Relaxed structures: Pb7S5Se2

In Pb7S5Se2, one Pb atom in 21 (site 4 of 4) was replaced by Sn or Au. All runs used one cell of 42 atoms, in which the atoms and the lattice relaxed.

Pb7S5Se2 (C2/m), relaxed in r2SCAN:
{"group": "C2/m", "cell": {"a": 7.387, "b": 4.266, "c": 24.503, "beta": 95.79}, "sites": [["Pb", "2a", 0, 0, 0], ["Pb", "4i", 0.07, 0.5, 0.71], ["Pb", "4i", 0.1433, 0, 0.43], ["Pb", "4i", 0.2168, 0.5, 0.1502], ["S", "2d", 0, 0.5, 0.5], ["S", "4i", 0.0734, 0, 0.22], ["S", "4i", 0.2133, 0, 0.64], ["Se", "4i", 0.1416, 0.5, 0.925]]}

Pb7S5Se2 (C2/m), relaxed in PBEsol:
{"group": "C2/m", "cell": {"a": 7.297, "b": 4.214, "c": 24.212, "beta": 95.8}, "sites": [["Pb", "2a", 0, 0, 0], ["Pb", "4i", 0.0699, 0.5, 0.7098], ["Pb", "4i", 0.1433, 0, 0.43], ["Pb", "4i", 0.2169, 0.5, 0.1506], ["S", "2d", 0, 0.5, 0.5], ["S", "4i", 0.0734, 0, 0.2202], ["S", "4i", 0.2133, 0, 0.64], ["Se", "4i", 0.1416, 0.5, 0.9248]]}

Pb7S5Se2 (started in C2/m), relaxed in HSE06:
{"group": "R-3m", "cell": {"a": 4.261, "c": 73.085}, "sites": [["Pb", "3a", 0, 0, 0], ["Pb", "6c", 0, 0, 0.1433], ["Pb", "6c", 0, 0, 0.2833], ["Pb", "6c", 0, 0, 0.43], ["S", "3b", 0, 0, 0.5], ["S", "6c", 0, 0, 0.0733], ["S", "6c", 0, 0, 0.2134], ["Se", "6c", 0, 0, 0.3583]]}

Pb7S5Se2 (started in C2/m), relaxed in HISS+SOC:
{"group": "R-3m", "cell": {"a": 4.236, "c": 72.656}, "sites": [["Pb", "3b", 0, 0, 0.5], ["Pb", "6c", 0, 0, 0.07], ["Pb", "6c", 0, 0, 0.2168], ["Pb", "6c", 0, 0, 0.3567], ["S", "3a", 0, 0, 0], ["S", "6c", 0, 0, 0.2866], ["S", "6c", 0, 0, 0.4267], ["Se", "6c", 0, 0, 0.1417]]}

Sn substituting for Pb (site 4 of 4) in Pb7S5Se2 (C2/m), 1 in 21, relaxed in r2SCAN:
42
Lattice="-6.4122 -3.7021 -0.0091 -6.4018 3.6841 -0.0046 -2.1636 -1.2491 -24.3525" pbc="T T T"
Pb -10.707 -1.262 -24.349
Pb -6.44 -1.26 -24.343
Pb -2.171 -1.251 -24.338
Se -8.605 -2.499 -22.543
Se -10.728 1.178 -22.543
Se -6.47 1.185 -22.526
Pb -12.826 -0.026 -20.687
Pb -8.551 -0.017 -20.684
Pb -4.284 -0.012 -20.678
S -10.77 -1.298 -19.023
S -6.453 -1.261 -18.998
S -8.579 2.422 -18.998
Pb -8.515 -2.479 -17.273
Pb -4.264 -2.439 -17.268
Pb -6.351 1.253 -17.275
S -6.476 -3.693 -15.621
S -4.295 -0.065 -15.617
S -8.624 -0.059 -15.519
Pb -6.338 -1.206 -13.893
Pb -2.072 -1.19 -13.889
Sn -10.53 -1.159 -13.842
S -8.642 -2.428 -12.248
S -10.685 1.11 -12.248
S -6.455 1.193 -12.161
Pb -12.763 -0.022 -10.483
Pb -8.475 0.027 -10.48
Pb -4.25 0.04 -10.474
S -10.765 -1.295 -8.813
S -6.428 -1.266 -8.785
S -2.17 -1.238 -8.781
Pb -8.515 -2.47 -7.065
Pb -4.256 -2.443 -7.06
Pb -6.393 1.229 -7.064
S -6.457 -3.713 -5.387
S -8.592 -0.041 -5.367
S -4.303 -0.039 -5.383
Pb -10.676 -1.244 -3.66
Pb -6.414 -1.24 -3.656
Pb -8.542 2.446 -3.656
Se -8.583 -2.494 -1.851
Se -10.712 1.194 -1.851
Se -6.441 1.201 -1.835

Sn substituting for Pb (site 4 of 4) in Pb7S5Se2 (C2/m), 1 in 21, relaxed in PBEsol:
42
Lattice="-6.3122 -3.6443 -0.0023 -6.3136 3.6469 -0.0011 -2.1106 -1.2186 -24.0588" pbc="T T T"
Pb -10.527 -1.216 -24.054
Pb -6.319 -1.217 -24.054
Pb -2.11 -1.218 -24.053
Se -8.422 -2.432 -22.245
Se -4.214 -2.432 -22.244
Se -6.319 1.213 -22.244
Pb -12.63 -0.001 -20.424
Pb -8.424 -0.002 -20.423
Pb -4.214 -0.001 -20.422
S -6.318 -1.217 -18.752
S -2.109 -1.218 -18.75
S -10.527 -1.216 -18.741
Pb -8.417 -2.434 -17.055
Pb -4.213 -2.427 -17.054
Pb -6.323 1.211 -17.055
S -12.599 -0.019 -15.371
S -8.454 -0.019 -15.37
S -4.213 0.035 -15.369
Sn -10.526 -1.216 -13.711
Pb -6.317 -1.217 -13.713
Pb -2.109 -1.217 -13.711
S -8.455 -2.411 -12.065
S -10.526 1.176 -12.065
S -6.282 1.234 -12.064
Pb -6.32 -3.644 -10.368
Pb -8.416 0.003 -10.368
Pb -4.212 -0.006 -10.367
S -10.523 -1.214 -8.693
S -6.315 -1.215 -8.679
S -2.107 -1.216 -8.678
Pb -8.419 -2.429 -6.995
Pb -10.523 1.216 -6.995
Pb -6.314 1.216 -6.994
S -6.314 -3.645 -5.31
S -8.418 0.001 -5.31
S -4.21 0 -5.309
Pb -10.521 -1.213 -3.628
Pb -6.312 -1.214 -3.626
Pb -2.104 -1.215 -3.625
Se -8.417 -2.428 -1.813
Se -4.208 -2.43 -1.812
Se -6.313 1.217 -1.812

Sn substituting for Pb (site 4 of 4) in Pb7S5Se2 (C2/m), 1 in 21, relaxed in HSE06:
42
Lattice="-6.4105 -3.7011 -0.0093 -6.3969 3.6776 -0.0047 -2.1635 -1.2491 -24.3394" pbc="T T T"
Pb -10.699 -1.263 -24.335
Pb -6.437 -1.261 -24.327
Pb -2.17 -1.251 -24.323
Se -8.605 -2.501 -22.537
Se -10.724 1.169 -22.537
Se -6.471 1.178 -22.518
Pb -12.818 -0.031 -20.677
Pb -8.543 -0.019 -20.676
Pb -4.281 -0.013 -20.668
S -10.774 -1.306 -19.024
S -6.452 -1.264 -18.994
S -8.577 2.415 -18.994
Pb -8.508 -2.483 -17.263
Pb -4.263 -2.433 -17.259
Pb -6.342 1.253 -17.273
S -6.482 -3.691 -15.621
S -4.296 -0.075 -15.617
S -8.623 -0.064 -15.509
Pb -6.336 -1.208 -13.886
Pb -2.073 -1.19 -13.882
Sn -10.515 -1.157 -13.833
S -8.642 -2.428 -12.244
S -10.68 1.101 -12.244
S -6.46 1.184 -12.151
Pb -12.751 -0.031 -10.471
Pb -8.463 0.028 -10.476
Pb -4.247 0.045 -10.462
S -10.769 -1.303 -8.808
S -6.427 -1.27 -8.78
S -2.172 -1.237 -8.775
Pb -8.503 -2.471 -7.054
Pb -6.384 1.228 -7.057
Pb -4.25 -2.435 -7.049
S -6.459 -3.713 -5.384
S -8.592 -0.047 -5.361
S -4.304 -0.044 -5.379
Pb -10.665 -1.244 -3.652
Pb -6.409 -1.24 -3.648
Pb -8.534 2.441 -3.648
Se -8.582 -2.496 -1.851
Se -10.708 1.187 -1.851
Se -6.44 1.196 -1.832

Sn substituting for Pb (site 4 of 4) in Pb7S5Se2 (C2/m), 1 in 21, relaxed in HISS+SOC (doubtful: the cells may differ in a second way, such as a distortion that only some of them made, so their differences needn't come from the stated change):
42
Lattice="-6.5049 -3.7556 -0.0656 -6.4159 3.6015 -0.0328 -2.3558 -1.3601 -24.1538" pbc="T T T"
Pb -8.795 -5.073 -24.18
Pb -10.894 -1.419 -24.192
Pb -6.593 -1.376 -24.147
Se -8.921 -2.707 -22.434
Se -11.022 0.934 -22.434
Se -6.726 0.987 -22.379
Pb -6.582 -3.797 -20.545
Pb -8.673 -0.137 -20.531
Pb -4.382 -0.098 -20.512
S -11.09 -1.533 -18.974
S -6.725 -1.445 -18.897
S -8.832 2.205 -18.897
Pb -8.656 -2.574 -17.164
Pb -6.454 1.144 -17.154
Pb -4.359 -2.505 -17.132
S -6.77 -3.847 -15.575
S -4.518 -0.235 -15.543
S -8.858 -0.244 -15.439
Sn -10.681 -1.296 -13.777
Pb -6.434 -1.291 -13.795
Pb -2.137 -1.222 -13.762
S -8.901 -2.582 -12.223
S -10.905 0.888 -12.223
S -6.668 1.021 -12.119
Pb -12.868 -0.153 -10.451
Pb -8.547 -0.064 -10.419
Pb -4.28 -0.006 -10.385
S -11.01 -1.486 -8.832
S -6.62 -1.423 -8.772
S -2.345 -1.318 -8.74
Pb -8.551 -2.524 -7.043
Pb -4.263 -2.44 -7.01
Pb -6.399 1.176 -7.005
S -6.669 -3.842 -5.415
S -8.765 -0.19 -5.384
S -4.464 -0.151 -5.382
Pb -10.704 -1.31 -3.673
Pb -6.415 -1.266 -3.643
Pb -8.522 2.383 -3.643
Se -8.757 -2.62 -1.911
Se -10.866 1.032 -1.911
Se -6.56 1.083 -1.878

Au substituting for Pb (site 4 of 4) in Pb7S5Se2 (C2/m), 1 in 21, relaxed in r2SCAN:
42
Lattice="-6.4172 -3.6915 0.0277 -6.4102 3.6792 -0.0336 -2.1503 -1.0277 -24.2139" pbc="T T T"
Pb -8.565 -4.69 -24.168
Pb -10.703 -1.026 -24.205
Pb -6.442 -0.997 -24.195
Se -8.588 -2.214 -22.393
Se -6.409 1.47 -22.427
Se -4.296 -2.193 -22.344
Pb -6.454 -3.438 -20.504
Pb -8.543 0.247 -20.538
Pb -4.294 0.173 -20.548
S -6.388 -1.013 -18.869
S -2.197 -1.002 -18.862
S -10.703 -0.798 -18.907
Pb -10.701 1.335 -17.184
Pb -8.608 -2.242 -17.068
Pb -6.386 1.439 -17.101
S -6.63 -3.442 -15.574
S -8.366 0.246 -15.603
S -4.287 0.634 -15.177
Au -10.703 -1.115 -13.797
Pb -6.459 -1.12 -13.793
Pb -8.531 2.569 -13.828
S -10.7 0.828 -12.448
S -8.366 -2.479 -11.991
S -6.621 1.203 -12.023
Pb -12.799 0.004 -10.525
Pb -8.602 0.015 -10.521
Pb -4.29 0.117 -10.438
S -8.589 2.466 -8.751
S -10.703 -1.449 -8.69
S -6.389 -1.224 -8.726
Pb -8.542 -2.474 -7.052
Pb -6.443 1.214 -7.08
Pb -4.283 -2.383 -7.034
S -4.281 -0.058 -5.36
S -12.813 -0.026 -5.317
S -8.585 -0.015 -5.309
Pb -8.543 2.449 -3.672
Pb -10.7 -1.206 -3.645
Pb -6.432 -1.23 -3.637
Se -8.56 -2.443 -1.783
Se -10.697 1.226 -1.842
Se -6.418 1.236 -1.824

Au substituting for Pb (site 4 of 4) in Pb7S5Se2 (C2/m), 1 in 21, relaxed in PBEsol:
42
Lattice="-6.326 -3.6379 0.0174 -6.3207 3.6286 -0.0267 -2.1262 -1.0668 -23.9325" pbc="T T T"
Pb -8.452 -4.683 -23.893
Pb -10.56 -1.055 -23.921
Pb -6.352 -1.048 -23.914
Se -8.475 -2.246 -22.116
Se -4.243 -2.229 -22.088
Se -6.33 1.389 -22.14
Pb -6.368 -3.455 -20.264
Pb -4.239 0.139 -20.284
Pb -8.429 0.178 -20.288
S -10.562 -0.902 -18.658
S -6.327 -1.051 -18.629
S -2.156 -1.043 -18.622
Pb -8.47 -2.269 -16.886
Pb -10.553 1.265 -16.945
Pb -6.322 1.359 -16.903
S -6.474 -3.457 -15.366
S -8.324 0.178 -15.382
S -4.236 0.559 -14.991
Au -10.558 -1.127 -13.637
Pb -6.356 -1.131 -13.637
Pb -2.104 -1.121 -13.635
S -10.551 0.826 -12.302
S -8.318 -2.439 -11.89
S -6.461 1.194 -11.92
Pb -12.64 0.005 -10.394
Pb -8.462 0.016 -10.393
Pb -4.225 0.109 -10.351
S -8.455 2.423 -8.665
S -10.549 -1.365 -8.621
S -6.317 -1.214 -8.644
Pb -8.421 -2.431 -6.982
Pb -10.544 1.244 -7.005
Pb -6.352 1.2 -7.003
S -12.633 -0.02 -5.282
S -8.46 -0.016 -5.275
S -4.224 -0.042 -5.298
Pb -10.547 -1.21 -3.619
Pb -6.336 -1.213 -3.612
Pb -8.429 2.419 -3.635
Se -8.441 -2.417 -1.776
Se -4.225 -2.415 -1.793
Se -6.329 1.217 -1.806

Au substituting for Pb (site 4 of 4) in Pb7S5Se2 (C2/m), 1 in 21, relaxed in HSE06:
42
Lattice="-6.4117 -3.6833 0.0377 -6.4139 3.6873 -0.0316 -2.1262 -0.9985 -24.1702" pbc="T T T"
Pb -10.677 -0.99 -24.155
Pb -8.534 -4.648 -24.118
Pb -6.42 -0.958 -24.147
Se -8.559 -2.173 -22.351
Se -6.39 1.506 -22.391
Se -4.271 -2.159 -22.302
Pb -6.425 -3.397 -20.467
Pb -4.271 0.199 -20.514
Pb -8.526 0.287 -20.502
S -10.682 -0.752 -18.882
S -6.361 -0.976 -18.838
S -2.184 -0.975 -18.834
Pb -10.682 1.371 -17.174
Pb -6.366 1.473 -17.063
Pb -8.592 -2.21 -17.026
S -8.333 0.283 -15.58
S -6.628 -3.406 -15.546
S -4.271 0.658 -15.162
Au -10.687 -1.088 -13.765
Pb -6.446 -1.096 -13.765
Pb -8.516 2.595 -13.801
S -10.69 0.851 -12.407
S -8.332 -2.465 -11.955
S -6.629 1.215 -11.989
Pb -12.782 0.03 -10.502
Pb -8.596 0.028 -10.502
Pb -4.283 0.13 -10.391
S -6.372 -1.21 -8.697
S -8.591 2.478 -8.723
S -10.691 -1.437 -8.647
Pb -6.436 1.224 -7.059
Pb -8.538 -2.465 -7.023
Pb -4.277 -2.364 -7.01
S -4.273 -0.051 -5.346
S -12.811 -0.01 -5.285
S -8.576 -0.002 -5.281
Pb -8.54 2.458 -3.658
Pb -10.696 -1.182 -3.625
Pb -6.43 -1.224 -3.619
Se -8.553 -2.428 -1.769
Se -10.695 1.239 -1.825
Se -6.416 1.246 -1.813
